Trigonal In3AlBi4 from first principles

This crystal was derived from In3AlSb4 (Cm; itself made from InSb by substitution) by replacing Sb by Bi.

Method
We optimised the atoms and lattice with plane-wave PBEsol in VASP, keeping the symmetry. For comparison we relaxed it with the machine-learned potential MACE-MPA-0+D3(BJ).

Computing times, on virtual CPUs of a shared server
Method | k-points | One run
PBEsol (VASP) | 6×6×2 | not given
MS2 (GPAW) | 6×6×2 | 22 min on 6 CPUs
MACE-MPA-0+D3(BJ) | n/a | under 1 s on 1 CPU
One run is the wall time to compute the 8-atom cell from scratch, at fixed geometry with those k-points, plus any analysis of its bands, orbitals and charges, which differs between methods.

Properties
Property | PBEsol | MACE-MPA-0+D3(BJ)
Formation energy (eV/atom) | 0.095 | 0.121
Volume per atom (Å³) | 36.37 | 36.29
Bulk modulus (GPa) | 37 | 39
Highest TO phonon at Γ (cm⁻¹) | 264 | 243

It has no band gap in PBEsol. Local-orbital RPBE in the program SIESTA disagrees on the volume per atom, giving 40.14 Å³.

Stability
At 0 K, PBEsol finds no imaginary vibration at the zone centre. In PBEsol it is unstable against its elements.

Structure
The crystal is trigonal, P3m1 (No. 156), with a = 4.684 Å, c = 15.314 Å. Its sites are Al 1b (1/3, 2/3, 0.9917); In 1c (2/3, 1/3, 0.7502), 1c (2/3, 1/3, 0.2384), 1b (1/3, 2/3, 0.4943); Bi 1c (2/3, 1/3, 0.9408), 1b (1/3, 2/3, 0.6840), 1c (2/3, 1/3, 0.4282), 1b (1/3, 2/3, 0.1723).